Computed properties of Sc2Al4As5Se (C2)

This crystal was built from Sc6As5Se (C2/m) by replacing 66.7% of the Sc by Al in an ordered pattern.

How was it computed?
The geometry is from PBEsol (420 eV cutoff) under symmetry constraints. Values from the hybrid HSE06 and the machine-learned potential MACE-MPA-0 follow a separate relaxation.

Computing times, on virtual CPUs of a shared Intel Xeon server
Method | k-points | One run
PBEsol | 6×6×5 | 2.2 min on 1 CPU
r2SCAN | 6×6×5 | 2.3 min on 1 CPU
HSE06 | 6×6×5 | 2.3 min on 8 CPUs
HISS | 6×6×5 | 2.8 min on 8 CPUs
MACE-MPA-0 | n/a | under 1 s on 1 CPU
One run is the wall time to compute the 12-atom cell from scratch, at fixed geometry with those k-points, plus any analysis of its bands, orbitals and charges, which differs between methods.

HSE06 tends to make a metal's bands too wide and its moments too large, so a GGA is often nearer to measurement. The density of states is a broadened average over interpolated bands, and can be 20% or more from the value at the Fermi level itself.

Where are the atoms?
data_Sc2Al4As5Se
_symmetry_space_group_name_H-M 'C2'
_symmetry_Int_Tables_number 5
_cell_length_a 6.571
_cell_length_b 11.294
_cell_length_c 6.573
_cell_angle_alpha 90
_cell_angle_beta 110.82
_cell_angle_gamma 90
loop_
_atom_site_label
_atom_site_fract_x
_atom_site_fract_y
_atom_site_fract_z
Al1 0.2596 0.4994 0.2456
Al2 0.242 0.1741 0.2409
Sc1 0.2458 0.8286 0.2464
As1 0 0.0086 0
As2 0 0.3389 0
As3 0 0.6549 0
As4 0 0.1569 0.5
As5 0 0.8323 0.5
Se1 0 0.5042 0.5

What does the calculation predict?
Formation energy (eV/atom): PBEsol gives −0.631, HSE06 gives −0.733, MACE-MPA-0 gives −0.601
Volume per atom (Å³): PBEsol gives 19.00, HSE06 gives 19.26, MACE-MPA-0 gives 19.49
Bulk modulus (GPa): PBEsol gives 86
Density of states within 0.4 eV of E_F (states/eV per atom): PBEsol gives 0.21, HSE06 gives 0.13

It has no band gap in PBEsol. It has none in HSE06 or HISS either.

What is known of its stability?
At 0 K, r2SCAN in a DFT program finds it unstable, with imaginary vibration at the zone centre (down to 38i cm⁻¹). Its PBEsol energy of mixing from Sc6As5Se and Al6As5Se in the C2/m structure is +82 meV/atom.